Crystal record: ZrMoSnS6 (Cm)

ZrMoSnS6 was built from ZrTaSnS6 (Cm; itself made from SnS2 by substitution) by replacing Ta by Mo.

VASP relaxed the cell in r2SCAN+D3(BJ), with PBE PAW potentials (S, Zr_sv, Mo_sv, Sn_d), a 450 eV cutoff, Gaussian smearing of 0.1 eV.

Computing times, on virtual CPUs of a shared Intel Xeon server
Method | k-points | One run
r2SCAN+D3(BJ) (VASP) | 9×9×4 | not given
r2SCAN+D3(BJ) (GPAW) | 9×9×4 | 14 min on 8 CPUs
OFR2 (VASP) | 9×9×4 | not given
One run is the wall time to compute the 9-atom cell from scratch, at fixed geometry with those k-points, plus any analysis of its bands, orbitals and charges, which differs between methods.

A machine-learned potential finds that this structure, once disturbed, distorts and gains at least 17 meV per atom. The formation energy's elemental references include the S8 molecule. The density of states is a broadened average over interpolated bands, and can be 20% or more from the value at the Fermi level itself.

Formation energy (eV/atom): r2SCAN+D3(BJ) gives −0.976
Volume per atom (Å³): r2SCAN+D3(BJ) gives 21.13
Density of states at E_F (states/eV per atom): r2SCAN+D3(BJ) gives 0.39

It has no band gap in r2SCAN+D3(BJ), and the states at the Fermi level are mainly Mo d and S p. With 12×12×5 k-points in place of 9×9×4, r2SCAN+D3(BJ) gives a density of states at E_F of 0.35 states/eV per atom. The hybrid HSE06+D3(BJ) in the program VASP has no result, as it failed a test of convergence.

The crystal is monoclinic (Cm). Its primitive cell in POSCAR format:
ZrMoSnS6
1.0
0.9142 -3.3953 0
5.8759 3.4029 -0.0486
-1.9849 -0.5344 8.2601
S Zr Sn Mo
6 1 1 1
Direct
0.1981 0.3963 0.1599
0.8026 0.6051 0.8636
0.8592 0.7185 0.4606
0.4859 0.9718 0.2028
0.5254 0.0509 0.7897
0.1277 0.2554 0.5165
0.3244 0.6488 0.6594
0.0045 0.009 0.995
0.6722 0.3443 0.3524